Crystal record: LaInAl4N6 (Cm)

LaInAl4N6 was derived from YScAl4N6 (Cm; itself made from YAl2N3 by substitution) by replacing Sc by In, then replacing Y by La.

How was it computed?
r2SCAN: meta-GGA DFT (VASP), gave the structure
G0W0@PBE: many-body GW (VASP), at the r2SCAN geometry
PBEsol: plane-wave DFT (VASP), relaxed for itself

Computing times, on virtual CPUs of a shared server
Method | k-points | One run
r2SCAN (VASP) | 5×5×5 | not given
PBEsol (VASP) | 5×5×5 | not given
LAK (VASP) | 5×5×5 | not given
HSE06@PBE (GPAW) | 3×3×3 | 2.9 min on 4 CPUs
G0W0@PBE (VASP) | 2×2×2 | not given
One run is the wall time to compute the 12-atom cell from scratch, at fixed geometry with those k-points, plus any analysis of its bands, orbitals and charges, which differs between methods.

The G0W0@PBE gap is rough, as its k-mesh is coarse.

Where are the atoms?
data_LaInAl4N6
_symmetry_space_group_name_H-M 'Cm'
_symmetry_Int_Tables_number 8
_cell_length_a 5.733
_cell_length_b 10.001
_cell_length_c 5.251
_cell_angle_alpha 90
_cell_angle_beta 90.06
_cell_angle_gamma 90
loop_
_atom_site_label
_atom_site_fract_x
_atom_site_fract_y
_atom_site_fract_z
N1 0.3516 0.314 0.1502
N2 0.1291 0.2059 0.6511
N3 0.2963 0 0.0454
N4 0.7434 0 0.5972
Al1 0.3363 0.328 0.5135
Al2 0.1574 0.1785 0.0039
In1 0.6904 0 0.0119
La1 0.3212 0 0.5322

La has 5 N at 2.42 to 2.70 Å; Al has 4 N at 1.85 to 1.97 Å; In has 4 N at 2.20 to 2.27 Å.

What does the calculation predict?
Property | r2SCAN | G0W0@PBE | PBEsol
Band gap (eV) | 2.44 | 3.10 | 1.93
Formation energy (eV/atom) | −1.379 | n/a | −1.223
Volume per atom (Å³) | 12.55 | n/a | 12.53
Harmonic-mean electron mass (m_e) | 0.322 | n/a | 0.291
Harmonic-mean hole mass (m_e) | 1.36 | n/a | 1.33

In r2SCAN the gap is indirect; the valence edge is mainly N p; the conduction edge is mainly N s and In s.

What is known of its stability?
At 0 K, the machine-learned potential PET-MAD-S 1.6 finds no imaginary vibration in a supercell of 24 atoms.